Crystal record: Hf2TaNiSi4 (Pmm2)

This crystal was modelled from Hf2TiNiSi4 (Pmm2; itself made from TiSi by substitution) by replacing Ti by Ta.

r2SCAN: meta-GGA DFT (VASP), gave the structure
HSE06: hybrid DFT (VASP), at the r2SCAN geometry
PBEsol: plane-wave DFT (VASP), relaxed for itself
RPA@r2SCAN: random-phase approximation (VASP), at the r2SCAN geometry

Computing times, on virtual CPUs of a shared Intel Xeon server
Method | k-points | One run
r2SCAN (VASP) | 10×5×8 | not given
r2SCAN (GPAW) | 10×5×8 | 3.1 min on 8 CPUs
PBEsol (VASP) | 10×5×8 | not given
MS-PBEl (VASP) | 10×5×8 | not given
MS2 (VASP) | 10×5×8 | not given
HSE06 (VASP) | 10×6×8 | not given
RPA@r2SCAN (VASP) | n/a | not given
PBEsol+DMFT (w2dynamics) | 10×8×6 | not given
One run is the wall time to compute the 8-atom cell from scratch, at fixed geometry with those k-points, plus any analysis of its bands, orbitals and charges, which differs between methods. HSE06 (VASP) takes its exact exchange from every second k-point along each axis. The RPA's time for a cell covers about twenty starts of its program, on the primitive cell and several k-meshes, which count as one run. DMFT's k-points and times are for primitive cells, which can have fewer atoms, and one run covers its bands and all the iterations of its loop.

A machine-learned potential finds that this structure, once disturbed, distorts and gains at least 83 meV per atom. The properties listed below are for a state with no moment on Ni. The RPA's numerical error is about 5 meV per atom in a crystal with a clear gap and 15 in one without, or at times three times that, so it doesn't resolve smaller differences. Its formation energies count from magnetic elements whose own energies can be 0.1 to 0.2 eV per atom off. HSE06 tends to make a metal's bands too wide and its moments too large, so a GGA is often nearer to measurement. The density of states is a broadened average over interpolated bands, and can be 20% or more from the value at the Fermi level itself.

Orthorhombic, Pmm2 (No. 25), with a = 3.770 Å, b = 6.809 Å, c = 4.822 Å
Si 2g (0, 0.266, 0.626), 2h (1/2, 0.295, 0.995)
Ta 1d (1/2, 1/2, 0.468)
Ni 1b (0, 1/2, 0.995)
Hf 1c (1/2, 0, 0.601), 1a (0, 0, 0.101)

At 0 K, the machine-learned potential PET-OMat-S finds a vibration that is very soft or unstable.

Property | r2SCAN | HSE06 | PBEsol | RPA@r2SCAN
Formation energy (eV/atom) | −0.343 | n/a | −0.433 | −0.267
Volume per atom (Å³) | 15.47 | n/a | 15.27 | n/a
Density of states at E_F (states/eV per atom) | 0.48 | 0.36 | 0.53 | n/a

It has no band gap in r2SCAN, and the states at the Fermi level are mainly Hf d and Ta d. It has none in HSE06 either. Dynamical mean-field theory (PBEsol+DMFT in w2dynamics; U = 8.5 eV and J = 0.93 eV on Ni d) describes the paramagnet at 600 K. Such results depend on U and J. The paramagnet is a Fermi liquid. It has a mass enhancement of 1.0 and no large unscreened d moment.